Crystal record: Sr2LaNbO6 (I4/m)

Sr2LaNbO6 was modelled from Ba2BiNbO6 (I4/m; itself made from SrTiO3 by substitution) by replacing Ba by Sr, then replacing Bi by La.

We optimised the atoms and lattice with plane-wave PBEsol in GPAW, keeping the symmetry. We then ran the hybrid HSE06 (VASP) on the result. For comparison we relaxed it with the machine-learned potential MACE-MPA-0 and revTPSS (VASP).

Computing times, on virtual CPUs of a shared Intel Xeon server
Method | k-points | One run
PBEsol (GPAW) | 6×6×6 | 5.6 min on 4 CPUs
revTPSS (VASP) | 6×6×6 | not given
HSE06 (VASP) | 4×4×4 | not given
MACE-MPA-0 | n/a | under 1 s on 1 CPU
One run is the wall time to compute the 10-atom cell from scratch, at fixed geometry with those k-points, plus any analysis of its bands, orbitals and charges, which differs between methods.

A machine-learned potential finds that this structure, once disturbed, distorts and gains at least 44 meV per atom.

The crystal is tetragonal, I4/m (No. 87), with a = 5.887 Å, c = 8.617 Å. Its sites are O 8h (0.197, 0.350, 0), 4e (0, 0, 0.269); Nb 2b (0, 0, 1/2); Sr 4d (0, 1/2, 1/4); La 2a (0, 0, 0). Sr has 8 O at 2.60 to 2.95 Å; La has 6 O at 2.32 to 2.37 Å; Nb has 6 O at 1.99 Å.

Property | Method and value
Band gap (eV) | PBEsol gives 3.10, HSE06 gives 4.57, revTPSS gives 3.03
Formation energy (eV/atom) | PBEsol gives −3.053, MACE-MPA-0 gives −3.117, revTPSS gives −2.933
Volume per atom (Å³) | PBEsol gives 14.93, MACE-MPA-0 gives 15.63, revTPSS gives 15.44
Harmonic-mean electron mass (m_e) | PBEsol gives 0.844, revTPSS gives 0.909

In PBEsol the gap is indirect; the valence edge is mainly O p; the conduction edge is mainly Nb d.

At 0 K, MACE-MPA-0 finds it unstable, with imaginary vibration at the zone centre (down to 129i cm⁻¹).